Computed properties of ScGaBi2O6 (R3)

ScGaBi2O6 was derived from ScInO3 (R3c; itself made from In2O3 by substitution) by replacing In by Ga, then replacing Ga by Bi, then replacing 50% of the Sc by Ga in an ordered pattern.

Structure relaxed by PBE in the program VASP. Also run on that structure: the hybrid r2SCANh (VASP). Relaxed separately: the machine-learned potential MACE-MPA-0.

Computing times, on virtual CPUs of a shared server
Method | k-points | One run
PBE (VASP) | 5×5×5 | not given
MS2 (GPAW) | 5×5×5 | 3.8 min on 6 CPUs
r2SCANh (VASP) | 3×3×3 | not given
MACE-MPA-0 | n/a | under 1 s on 1 CPU
One run is the wall time to compute the 10-atom cell from scratch, at fixed geometry with those k-points, plus any analysis of its bands, orbitals and charges, which differs between methods.

The r2SCANh k-mesh misses a band edge, which was reached by a step of 0.55 eV along the PBE bands. Spin-orbit coupling is left out of the properties listed below, though the crystal holds Bi.

Property | Method and value
Band gap (eV) | PBE gives 3.03, r2SCANh gives 4.15
Formation energy (eV/atom) | PBE gives −1.930, MACE-MPA-0 gives −2.090
Volume per atom (Å³) | PBE gives 13.37, MACE-MPA-0 gives 13.48
Mean static permittivity | PBE gives 40.1
Bulk modulus (GPa) | PBE gives 98, MACE-MPA-0 gives 91
Harmonic-mean electron mass (m_e) | PBE gives 0.627
Mean electronic permittivity | PBE gives 6.06

In PBE the gap is indirect; the valence edge is mainly O p.

At 0 K, PBE finds no imaginary vibration at the zone centre.

data_ScGaBi2O6
_symmetry_space_group_name_H-M 'R3'
_symmetry_Int_Tables_number 146
_cell_length_a 5.686
_cell_length_b 5.686
_cell_length_c 14.321
_cell_angle_alpha 90
_cell_angle_beta 90
_cell_angle_gamma 120
loop_
_atom_site_label
_atom_site_fract_x
_atom_site_fract_y
_atom_site_fract_z
O1 0.3598 0.2553 0.0785
O2 0.0876 0.3215 0.2488
Ga1 0 0 0.6463
Sc1 0 0 0.1444
Bi1 0 0 0.8636
Bi2 0 0 0.3637

Sc has 6 O at 2.05 to 2.22 Å; Ga has 6 O at 1.98 to 2.12 Å; Bi has 6 O at 2.31 to 2.54 Å.